Relaxed structures: CaSiO3

In CaSiO3, one Ca atom in 6 (site 2 of 3) was replaced by Zr, Hf or Ta. All runs used one cell of 30 atoms, in which the atoms and the lattice relaxed.

Zr substituting for Ca (site 2 of 3) in CaSiO3 (P-1), 1 in 6, spin-polarized, relaxed in r2SCAN (VASP) (doubtful: the result may have an error that comes from the set-up or the analysis):
30
Lattice="6.7223 0.0685 0.026 1.6787 6.4785 0.0719 1.1362 3.1594 8.733" pbc="T T T"
Ca 6.381 4.864 0.116
Si 5.3 1.613 0.222
O 1.967 3.953 0.526
O 4.078 5.723 0.837
O 4.518 2.678 1.226
O 7.528 6.913 1.354
O 1.355 1.53 2.212
O 6.177 4.377 2.4
Si 5.076 3.234 2.664
Si 8.388 7.319 2.718
Ca 1.653 3.751 2.968
Ca 4.488 6.177 3.07
O 5.723 1.916 3.44
O 3.922 3.813 3.616
O 2.004 5.977 3.588
O 5.63 5.932 5.204
O 7.534 3.73 5.259
O 3.786 7.805 5.405
Ca 5.048 3.613 5.741
Ca 7.918 5.93 5.854
Si 1.072 2.362 6.115
Si 4.531 6.544 6.188
O 3.423 5.418 6.539
O 8.082 8.169 6.558
O 5.199 7.224 7.534
O 3.533 9.207 7.615
O 5.409 4.023 7.992
O 7.662 5.569 8.275
Si 4.235 8.05 8.62
Zr 3.117 4.662 8.679

Zr substituting for Ca (site 2 of 3) in CaSiO3 (P-1), 1 in 6, spin-polarized, relaxed in PBEsol (VASP) (doubtful: the result may have an error that comes from the set-up or the analysis):
30
Lattice="6.6922 0.0645 0.0231 1.6674 6.4512 0.0844 1.1254 3.1639 8.7242" pbc="T T T"
Ca 6.349 4.833 0.128
Si 5.265 1.603 0.216
O 1.955 3.894 0.531
O 4.063 5.725 0.857
O 4.492 2.691 1.216
O 7.469 6.851 1.35
O 1.358 1.53 2.173
O 6.172 4.373 2.403
Si 5.064 3.225 2.67
Si 8.349 7.273 2.708
Ca 1.651 3.726 2.979
Ca 4.47 6.148 3.079
O 5.7 1.892 3.446
O 3.905 3.811 3.628
O 2.019 5.937 3.593
O 7.479 3.747 5.248
O 5.595 5.9 5.201
O 3.765 7.8 5.401
Ca 5.009 3.609 5.74
Ca 7.872 5.926 5.838
Si 1.057 2.379 6.114
Si 4.503 6.533 6.197
O 3.375 5.416 6.562
O 8.019 8.148 6.573
O 5.199 7.218 7.538
O 1.84 2.751 7.554
O 5.338 4.03 7.973
O 7.646 5.544 8.261
Si 4.213 8.024 8.632
Zr 3.085 4.659 8.665

Hf substituting for Ca (site 2 of 3) in CaSiO3 (P-1), 1 in 6, spin-polarized, relaxed in r2SCAN (VASP) (doubtful: the result may have an error that comes from the set-up or the analysis):
30
Lattice="6.7252 0.1688 0.0762 1.7772 6.5441 0.2067 1.2502 3.3611 8.7804" pbc="T T T"
Ca 6.562 4.882 0.228
Si 5.449 1.721 0.325
O 2.214 3.79 0.7
O 3.983 5.931 0.882
O 4.913 2.994 1.23
O 7.651 7.053 1.584
O 1.39 1.531 2.116
O 6.363 4.601 2.563
Si 5.29 3.412 2.775
Si 8.559 7.472 2.908
Ca 1.805 3.758 3.126
Ca 4.685 6.327 3.145
O 5.891 2.061 3.499
O 4.079 3.945 3.68
O 2.187 6.044 3.738
O 5.692 6.232 5.306
O 7.482 3.995 5.414
O 3.815 8.094 5.509
Ca 4.948 3.914 5.915
Ca 8.004 6.149 6.005
Si 0.912 2.453 6.124
Si 4.652 6.905 6.306
O 7.992 8.43 6.631
O 3.562 5.826 6.823
O 5.363 7.616 7.615
O 3.227 9.14 7.886
O 5.541 4.52 8.14
O 8.035 5.673 8.398
Si 4.355 8.294 8.75
Hf 3.464 4.894 8.833

Hf substituting for Ca (site 2 of 3) in CaSiO3 (P-1), 1 in 6, spin-polarized, relaxed in PBEsol (VASP) (doubtful: the result may have an error that comes from the set-up or the analysis):
30
Lattice="6.6972 0.1584 0.0843 1.7602 6.5245 0.2187 1.2504 3.3638 8.7818" pbc="T T T"
Ca 6.551 4.819 0.238
Si 5.407 1.708 0.337
O 2.189 3.771 0.711
O 3.958 5.939 0.904
O 4.879 3.006 1.234
O 7.602 7.012 1.606
O 1.415 1.536 2.112
O 6.352 4.6 2.57
Si 5.273 3.405 2.791
Si 8.527 7.441 2.925
Ca 1.802 3.76 3.131
Ca 4.668 6.297 3.171
O 5.875 2.049 3.521
O 4.06 3.949 3.705
O 2.193 6.019 3.756
O 5.671 6.193 5.319
O 7.44 3.989 5.406
O 3.797 8.071 5.505
Ca 4.936 3.902 5.918
Ca 7.968 6.123 6.015
Si 0.905 2.45 6.115
Si 4.631 6.882 6.325
O 7.932 8.393 6.645
O 3.53 5.798 6.845
O 5.356 7.608 7.629
O 3.186 9.133 7.903
O 5.492 4.514 8.141
O 8.007 5.668 8.41
Hf 3.44 4.899 8.841
Si 4.336 8.292 8.762

Ta substituting for Ca (site 2 of 3) in CaSiO3 (P-1), 1 in 6, spin-polarized, relaxed in r2SCAN (VASP) (doubtful: the result may have an error that comes from the set-up or the analysis):
30
Lattice="6.684 0.1334 0.0751 1.7318 6.5403 0.2124 1.223 3.365 8.7848" pbc="T T T"
Ca 6.485 4.909 0.222
Si 5.378 1.697 0.338
O 2.095 3.888 0.706
O 4.034 5.887 0.855
O 4.717 2.85 1.322
O 7.587 7.033 1.601
O 1.472 1.507 2.139
O 6.268 4.541 2.534
Si 5.222 3.341 2.8
Si 8.525 7.434 2.906
Ca 1.762 3.765 3.101
Ca 4.641 6.252 3.127
O 5.914 2.025 3.509
O 4.037 3.877 3.741
O 2.18 6.029 3.728
O 5.622 6.22 5.304
O 7.421 3.979 5.394
O 3.736 8.076 5.514
Ca 4.904 3.9 5.955
Ca 7.919 6.139 6.012
Si 0.902 2.475 6.111
Si 4.574 6.885 6.306
O 7.897 8.418 6.637
O 3.501 5.768 6.791
O 5.269 7.599 7.617
O 3.223 9.209 7.846
O 5.496 4.388 8.171
O 7.877 5.784 8.439
Ta 3.369 4.927 8.814
Si 4.283 8.32 8.756

Ta substituting for Ca (site 2 of 3) in CaSiO3 (P-1), 1 in 6, spin-polarized, relaxed in PBEsol (VASP) (doubtful: the result may have an error that comes from the set-up or the analysis):
30
Lattice="6.6602 0.1342 0.0841 1.7271 6.514 0.228 1.231 3.3699 8.77" pbc="T T T"
Ca 6.471 4.86 0.236
Si 5.352 1.689 0.345
O 2.089 3.838 0.713
O 4.016 5.883 0.887
O 4.713 2.884 1.31
O 7.539 6.987 1.628
O 1.471 1.519 2.123
O 6.274 4.552 2.547
Si 5.215 3.351 2.809
Si 8.496 7.406 2.924
Ca 1.767 3.765 3.107
Ca 4.641 6.247 3.134
O 5.886 2.02 3.528
O 4.022 3.893 3.75
O 2.193 6.001 3.748
O 5.618 6.185 5.306
O 7.391 3.984 5.38
O 3.739 8.056 5.502
Ca 4.889 3.899 5.951
Ca 7.901 6.118 6.018
Si 0.897 2.472 6.095
Si 4.574 6.866 6.315
O 7.858 8.383 6.646
O 3.489 5.751 6.813
O 5.288 7.595 7.619
O 3.196 9.191 7.861
O 5.464 4.397 8.152
O 7.888 5.76 8.433
Ta 3.379 4.928 8.819
Si 4.284 8.306 8.759
